Relaxed structures: Ge3N4

The amount of Ni in Ge3N4 was varied, by putting it in place of one Ge atom in cells of 56, 28 and 14 atoms. In each cell the atoms and the lattice relaxed.

Ge3N4 (P63/m), relaxed in r2SCAN+rVV10 (our DFT code):
{"group": "P6_3/m", "cell": {"a": 8.028, "c": 3.076}, "sites": [["Ge", "6h", 0.1706, 0.4064, 0.25], ["N", "2c", "1/3", "2/3", 0.25], ["N", "6h", 0.027, 0.3305, 0.75]]}

Ni substituting for Ge in Ge3N4 (P63/m), 4.17% Ni, spin-polarized, relaxed in r2SCAN (our DFT code):
56
Lattice="8.0468 0.0023 0 -4.0214 6.9814 0 0 0 12.3272" pbc="T T T"
N 5.503 0.205 0.77
N 1.489 2.136 0.77
Ni -0.245 2.841 0.77
N -0.006 4.677 0.77
N 5.112 4.697 0.77
Ge 1.703 5.354 0.77
Ge -1.459 5.8 0.77
Ge 5.471 1.198 2.315
Ge 2.329 1.642 2.31
N -1.097 2.286 2.334
N 4.031 2.333 2.323
Ge 4.276 4.149 2.309
N 2.581 4.876 2.312
N -1.485 6.789 2.32
N -0.005 4.655 3.831
N 5.489 0.189 3.858
N 1.448 2.117 3.855
Ge -0.253 2.836 3.854
N 5.128 4.669 3.853
Ge 1.699 5.342 3.851
Ge -1.452 5.785 3.853
Ge 5.476 1.199 5.394
Ge 2.326 1.635 5.393
N -1.102 2.313 5.401
N 4.026 2.322 5.395
Ge 4.277 4.138 5.393
N 2.578 4.863 5.392
N -1.478 6.782 5.395
N 5.505 0.196 6.934
N 1.448 2.113 6.934
Ge -0.249 2.836 6.934
N 0.002 4.655 6.934
N 5.125 4.671 6.934
Ge 1.702 5.346 6.934
Ge -1.448 5.78 6.934
Ge 5.476 1.199 8.475
Ge 2.326 1.635 8.475
N -1.102 2.313 8.468
N 4.026 2.322 8.473
Ge 4.277 4.138 8.475
N 2.578 4.863 8.476
N -1.478 6.782 8.473
N 5.489 0.189 10.011
N 1.448 2.117 10.013
Ge -0.253 2.836 10.014
N -0.005 4.655 10.037
N 5.128 4.669 10.015
Ge 1.699 5.342 10.017
Ge -1.452 5.785 10.016
N -1.097 2.286 11.534
N 4.031 2.333 11.545
N -1.485 6.789 11.549
Ge 5.471 1.198 11.553
Ge 2.329 1.642 11.558
Ge 4.276 4.149 11.559
N 2.581 4.876 11.556

Ni substituting for Ge in Ge3N4 (P63/m), 4.17% Ni, spin-polarized, relaxed in PBEsol (our DFT code):
56
Lattice="8.0598 0.002 0 -4.0282 6.9908 0 0 0 12.3432" pbc="T T T"
N 5.499 0.189 0.771
N 1.479 2.155 0.771
Ni -0.257 2.84 0.771
N -0.009 4.667 0.771
N 5.127 4.716 0.771
Ge 1.705 5.341 0.771
Ge -1.448 5.815 0.771
Ge 5.473 1.188 2.317
Ge 2.329 1.659 2.312
N -1.105 2.283 2.327
N 4.04 2.338 2.327
Ge 4.297 4.156 2.311
N 2.591 4.87 2.315
N -1.48 6.811 2.321
N -0.006 4.662 3.838
N 5.49 0.176 3.862
N 1.442 2.134 3.858
Ge -0.27 2.842 3.855
N 5.152 4.676 3.857
Ge 1.706 5.334 3.857
Ge -1.444 5.806 3.857
Ge 5.476 1.188 5.4
Ge 2.322 1.652 5.4
N -1.117 2.315 5.406
N 4.032 2.326 5.402
Ge 4.299 4.142 5.399
N 2.592 4.859 5.399
N -1.476 6.805 5.402
N 5.508 0.184 6.943
N 1.442 2.13 6.943
Ge -0.265 2.843 6.943
N 0.002 4.663 6.943
N 5.149 4.678 6.943
Ge 1.711 5.339 6.943
Ge -1.441 5.801 6.943
Ge 5.476 1.188 8.486
Ge 2.322 1.652 8.486
N -1.117 2.315 8.48
N 4.032 2.326 8.484
Ge 4.299 4.142 8.487
N 2.592 4.859 8.487
N -1.476 6.805 8.484
N 5.49 0.176 10.024
N 1.442 2.134 10.028
Ge -0.27 2.842 10.031
N -0.006 4.662 10.048
N 5.152 4.676 10.029
Ge 1.706 5.334 10.029
Ge -1.444 5.806 10.029
Ge 5.473 1.188 11.569
Ge 2.329 1.659 11.574
N -1.105 2.283 11.559
N 4.04 2.338 11.559
Ge 4.297 4.156 11.575
N 2.591 4.87 11.571
N -1.48 6.811 11.565

Ni substituting for Ge in Ge3N4 (P63/m), 4.17% Ni, spin-polarized, relaxed in r2SCAN+rVV10 (our DFT code):
56
Lattice="8.0307 0.0026 0 -4.0131 6.9676 0 0 0 12.3084" pbc="T T T"
N 5.488 0.198 0.769
N 1.482 2.14 0.769
Ni -0.252 2.834 0.769
N -0.006 4.665 0.769
N 5.108 4.689 0.769
Ge 1.702 5.335 0.769
Ge -1.452 5.793 0.769
Ge 5.456 1.19 2.311
Ge 2.322 1.645 2.306
N -1.1 2.28 2.33
N 4.024 2.329 2.319
Ge 4.274 4.14 2.305
N 2.579 4.861 2.309
N -1.479 6.781 2.316
N 1.442 2.119 3.849
Ge -0.258 2.831 3.848
N -0.005 4.647 3.824
N 5.125 4.66 3.847
Ge 1.699 5.326 3.845
Ge -1.445 5.779 3.847
N 5.475 0.184 3.852
Ge 5.462 1.192 5.385
Ge 2.319 1.638 5.385
N -1.105 2.308 5.392
N 4.018 2.318 5.387
Ge 4.275 4.13 5.384
N 2.577 4.848 5.384
N -1.472 6.774 5.387
N 5.492 0.191 6.923
N 1.442 2.114 6.923
Ge -0.254 2.831 6.923
N 0.002 4.646 6.923
N 5.121 4.663 6.923
Ge 1.702 5.33 6.923
Ge -1.442 5.774 6.923
Ge 5.462 1.192 8.462
Ge 2.319 1.638 8.462
N -1.105 2.308 8.455
N 4.018 2.318 8.46
Ge 4.275 4.13 8.463
N 2.577 4.848 8.463
N -1.472 6.774 8.46
N 5.475 0.184 9.995
N 1.442 2.119 9.998
Ge -0.258 2.831 9.999
N -0.005 4.647 10.023
N 5.125 4.66 10
Ge 1.699 5.326 10.002
Ge -1.445 5.779 10
Ge 5.456 1.19 11.536
Ge 2.322 1.645 11.541
N -1.1 2.28 11.517
N 4.024 2.329 11.528
Ge 4.274 4.14 11.542
N 2.579 4.861 11.538
N -1.479 6.781 11.531

Ni substituting for Ge in Ge3N4 (P63/m), 8.33% Ni, spin-polarized, relaxed in r2SCAN (our DFT code):
28
Lattice="0 0 6.1674 8.0453 0.0007 0 -4.0221 7.0017 0" pbc="T T T"
N 5.512 0.205 0.771
N 1.487 2.132 0.771
Ni -0.239 2.857 0.771
N -0.004 4.695 0.771
N 5.108 4.7 0.771
Ge 1.703 5.37 0.771
Ge -1.463 5.809 0.771
Ge 5.474 1.201 2.315
Ge 2.326 1.636 2.311
N -1.098 2.305 2.324
N 4.029 2.332 2.322
Ge 4.271 4.149 2.31
N 2.579 4.886 2.315
N -1.492 6.801 2.32
N 5.484 0.185 3.855
N 1.447 2.12 3.855
Ge -0.25 2.851 3.855
N -0.008 4.671 3.855
N 5.131 4.663 3.855
Ge 1.699 5.358 3.855
Ge -1.459 5.799 3.855
Ge 5.474 1.201 5.394
Ge 2.326 1.636 5.399
N -1.098 2.305 5.386
N 4.029 2.332 5.388
Ge 4.271 4.149 5.399
N 2.579 4.886 5.395
N -1.492 6.801 5.39

Ni substituting for Ge in Ge3N4 (P63/m), 8.33% Ni, spin-polarized, relaxed in PBEsol (our DFT code) (doubtful):
28
Lattice="0 0 6.162 8.0739 0.0248 0 -4.0155 6.975 0" pbc="T T T"
N 5.502 0.192 0.77
N 1.487 2.202 0.77
Ni -0.239 2.869 0.77
N 0.017 4.656 0.77
N 5.145 4.727 0.77
Ge 1.741 5.338 0.77
Ge -1.447 5.804 0.77
Ge 5.503 1.196 2.313
Ge 2.342 1.674 2.31
N -1.1 2.274 2.306
N 4.058 2.34 2.315
Ge 4.321 4.157 2.31
N 2.608 4.861 2.315
N -1.474 6.803 2.312
N 5.463 0.176 3.851
N 1.467 2.152 3.851
Ge -0.265 2.81 3.851
N -0.005 4.645 3.851
N 5.166 4.698 3.851
Ge 1.71 5.322 3.851
Ge -1.44 5.799 3.851
Ge 5.503 1.196 5.389
Ge 2.342 1.674 5.393
N -1.1 2.274 5.397
N 4.058 2.34 5.388
Ge 4.321 4.157 5.392
N 2.608 4.861 5.387
N -1.474 6.803 5.391

Ni substituting for Ge in Ge3N4 (P63/m), 8.33% Ni, spin-polarized, relaxed in r2SCAN+rVV10 (our DFT code):
28
Lattice="0 0 6.1576 8.0279 0.0012 0 -4.013 6.9886 0" pbc="T T T"
N 5.498 0.199 0.77
N 1.482 2.137 0.77
Ni -0.247 2.852 0.77
N -0.006 4.686 0.77
N 5.102 4.692 0.77
Ge 1.701 5.354 0.77
Ge -1.457 5.804 0.77
Ge 5.459 1.193 2.311
Ge 2.318 1.639 2.307
N -1.098 2.297 2.32
N 4.02 2.327 2.318
Ge 4.268 4.141 2.307
N 2.577 4.872 2.311
N -1.488 6.795 2.316
N 5.47 0.18 3.849
N 1.441 2.124 3.849
Ge -0.255 2.847 3.849
N -0.008 4.664 3.849
N 5.128 4.653 3.849
Ge 1.698 5.343 3.849
Ge -1.453 5.794 3.849
Ge 5.459 1.193 5.386
Ge 2.318 1.639 5.39
N -1.098 2.297 5.377
N 4.02 2.327 5.379
Ge 4.268 4.141 5.391
N 2.577 4.872 5.386
N -1.488 6.795 5.381

Ni substituting for Ge in Ge3N4 (P63/m), 8.33% Ni, spin-polarized, relaxed in HSE06 (our DFT code):
28
Lattice="0 0 6.1642 8.0377 -0.013 0 -4.0303 7.0027 0" pbc="T T T"
N 5.509 0.197 0.771
N 1.472 2.105 0.771
Ni -0.248 2.858 0.771
N -0.015 4.693 0.771
N 5.096 4.688 0.771
Ge 1.683 5.357 0.771
Ge -1.459 5.804 0.771
Ge 5.444 1.186 2.313
Ge 2.315 1.627 2.303
N -1.097 2.299 2.321
N 4.018 2.328 2.321
Ge 4.257 4.145 2.309
N 2.571 4.888 2.314
N -1.492 6.798 2.319
N 5.49 0.181 3.853
N 1.434 2.102 3.853
Ge -0.239 2.862 3.853
N 5.128 4.642 3.853
N -0.012 4.671 3.853
Ge 1.692 5.354 3.853
Ge -1.459 5.798 3.853
Ge 5.444 1.186 5.392
Ge 2.315 1.627 5.402
N -1.097 2.299 5.384
N 4.018 2.328 5.384
Ge 4.257 4.145 5.397
N 2.571 4.888 5.392
N -1.492 6.798 5.386

Ni substituting for Ge in Ge3N4 (P63/m), 16.7% Ni, spin-polarized, relaxed in r2SCAN (VASP):
14
Lattice="0 0 3.0686 8.0726 0.0103 0 -4.0275 7.0008 0" pbc="T T T"
N 5.494 0.179 0.767
N 1.49 2.174 0.767
Ni -0.253 2.848 0.767
N -0.007 4.68 0.767
N 5.135 4.714 0.767
Ge 1.71 5.342 0.767
Ge -1.463 5.811 0.767
Ge 5.489 1.192 2.301
Ge 2.336 1.661 2.301
N -1.081 2.277 2.301
N 4.057 2.34 2.301
Ge 4.299 4.16 2.301
N 2.598 4.88 2.301
N -1.488 6.818 2.301

Ni substituting for Ge in Ge3N4 (P63/m), 16.7% Ni, spin-polarized, relaxed in PBEsol (our DFT code) (doubtful):
14
Lattice="0 0 3.0773 8.0552 -0.0369 0 -4.0597 6.996 0" pbc="T T T"
N 5.502 0.143 0.769
N 1.447 2.122 0.769
Ni -0.282 2.812 0.769
N -0.057 4.633 0.769
N 5.071 4.717 0.769
Ge 1.656 5.283 0.769
Ge -1.47 5.8 0.769
Ge 5.467 1.156 2.308
Ge 2.32 1.643 2.308
N -1.06 2.32 2.308
N 4.047 2.32 2.308
Ge 4.261 4.145 2.308
N 2.541 4.814 2.308
N -1.474 6.807 2.308

Ni substituting for Ge in Ge3N4 (P63/m), 16.7% Ni, spin-polarized, relaxed in LDA (Quantum ESPRESSO) (doubtful):
14
Lattice="0 0 3.0553 7.9911 -0.0364 0 -4.0272 6.9327 0" pbc="T T T"
N 5.46 0.138 0.764
N 1.43 2.104 0.764
Ni -0.284 2.785 0.764
N -0.057 4.589 0.764
N 5.032 4.678 0.764
Ge 1.645 5.23 0.764
Ge -1.457 5.75 0.764
Ge 5.424 1.143 2.291
Ge 2.3 1.633 2.291
N -1.054 2.304 2.291
N 4.016 2.299 2.291
Ge 4.231 4.109 2.291
N 2.521 4.764 2.291
N -1.459 6.749 2.291

Ni substituting for Ge in Ge3N4 (P63/m), 16.7% Ni, spin-polarized, relaxed in r2SCAN+rVV10 (our DFT code):
14
Lattice="0 0 3.0623 8.0394 0.0157 0 -4.0063 6.9984 0" pbc="T T T"
N 5.473 0.182 0.766
N 1.477 2.175 0.766
Ni -0.265 2.859 0.766
N -0.005 4.693 0.766
N 5.138 4.697 0.766
Ge 1.708 5.346 0.766
Ge -1.451 5.822 0.766
Ge 5.461 1.189 2.297
Ge 2.323 1.669 2.297
N -1.069 2.254 2.297
N 4.042 2.344 2.297
Ge 4.29 4.159 2.297
N 2.596 4.884 2.297
N -1.487 6.826 2.297
